Pb4Cd3S5Te2 (Cm)

The starting structure is that of PbS (Fm-3m), with 2/7 of the S replaced by Te and 3/7 of the Pb replaced by Cd in one ordered arrangement.

How was it computed?
Our DFT code relaxed the cell in r2SCAN, with our DFT code's soft PAW datasets, plane waves to 500 eV, Gaussian smearing of 0.02 eV. A copy was also relaxed with PBEsol (our DFT code), the machine-learned potential PET-MAD-S 1.6 and the hybrid HSE06 (our DFT code).

Computing times, on virtual CPUs of a shared AMD EPYC server
Method | k-points | One run
r2SCAN (our DFT code) | 6×6×3 | 2.6 min on 2 CPUs
r2SCAN (GPAW) | 6×6×3 | not given
PBEsol (our DFT code) | 6×6×3 | 2.3 min on 2 CPUs
r2SCAN+rVV10 (our DFT code) | 6×6×3 | 1.8 min on 2 CPUs
HSE06 (our DFT code) | 3×3×2 | 2 min on 2 CPUs
PET-MAD-S 1.6 | n/a | under 1 s on 1 CPU
One run is the wall time to compute the 14-atom cell from scratch, at fixed geometry with those k-points, plus any analysis of its bands, orbitals and charges, which differs between methods. Semilocal runs correct the energies, forces and stresses of HSE06 (our DFT code) for a coarse k-mesh, and a single run's time leaves them out.

The formation energy's elemental references include the S8 molecule.

Where are the atoms?
The crystal is monoclinic, Cm (No. 8), with a = 18.346 Å, b = 4.199 Å, c = 10.245 Å, β = 111.9°. Its sites are S 2a (0.0083, 0, 0.4850), 2a (0.4331, 0, 0.7929), 2a (0.7098, 0, 0.6284), 2a (0.1465, 0, 0.9355), 2a (0.5761, 0, 0.2272); Cd 2a (0.4474, 0, 0.2991), 2a (0.6987, 0, 0.1272), 2a (0.1373, 0, 0.4232); Te 2a (0.8571, 0, 0.0959), 2a (0.2739, 0, 0.3445); Pb 2a (0.0039, 0, 0.0068), 2a (0.8560, 0, 0.5813), 2a (0.2803, 0, 0.8425), 2a (0.5717, 0, 0.7106).

What does the calculation predict?
Property | r2SCAN | PBEsol | PET-MAD-S 1.6 | HSE06
Formation energy (eV/atom) | −0.597 | −0.456 | −0.611 | −0.513
Bulk modulus (GPa) | n/a | 56 | 42 | n/a
Shear modulus (GPa) | n/a | 24 | 21 | n/a

What is known of its stability?
At 0 K, PBEsol finds no imaginary vibration at the zone centre.